CrAsO4 (Cmcm)

CrAsO4 was modelled from CrVO4 (Cmcm) by replacing V by As.

Structure relaxed by r2SCAN in the program VASP. Also run on that structure: SCAN (VASP). Relaxed separately: PBEsol (VASP) and the machine-learned potential PET-OMat-S+D3(BJ).

Computing times, on virtual CPUs of a shared server
Method | k-points | One run
r2SCAN (VASP) | 6×6×5 | 5.6 min on 2 CPUs
PBEsol (VASP) | 6×6×5 | 3.1 min on 2 CPUs
SCAN (VASP) | 6×6×5 | 7.2 min on 2 CPUs
PET-OMat-S+D3(BJ) | n/a | under 1 s on 1 CPU
One run is the wall time to compute the 12-atom cell from scratch, at fixed geometry with those k-points, plus any analysis of its bands, orbitals and charges, which differs between methods.

Bulk CrAsO4 was computed with parallel spins. At its relaxed geometry under PBEsol, one antiparallel start ends about 20 meV per magnetic atom lower, so the moment, gap and stability given are not the ground state's.

The crystal is orthorhombic, Cmcm (No. 63), with a = 5.385 Å, b = 8.072 Å, c = 6.154 Å. Its sites are O 8g (0.244, 0.019, 1/4), 8f (0, 0.240, 0.519); As 4c (0, 0.652, 1/4); Cr 4a (0, 0, 0). Cr has 6 O at 1.94 to 2.03 Å; As has 4 O at 1.67 to 1.74 Å.

Band gap (eV): r2SCAN gives 1.44, PBEsol gives 0.16, SCAN gives 1.70
Formation energy (eV/atom): r2SCAN gives −1.777, PBEsol gives −1.528
Spin moment per atom (μB): r2SCAN gives 0.50, PBEsol gives 0.50, SCAN gives 0.50
Volume per atom (Å³): r2SCAN gives 11.15, PBEsol gives 11.07, PET-OMat-S+D3(BJ) gives 11.46
Bulk modulus (GPa): PET-OMat-S+D3(BJ) gives 106
Harmonic-mean electron mass (m_e): r2SCAN gives 0.661, SCAN gives 0.762
Harmonic-mean hole mass (m_e): r2SCAN gives 2.16, SCAN gives 2.17

In r2SCAN the valence edge is mainly Cr d and O p; the conduction edge is mainly Cr d.

At 0 K, PET-OMat-S+D3(BJ) finds no imaginary vibration in a supercell of 48 atoms.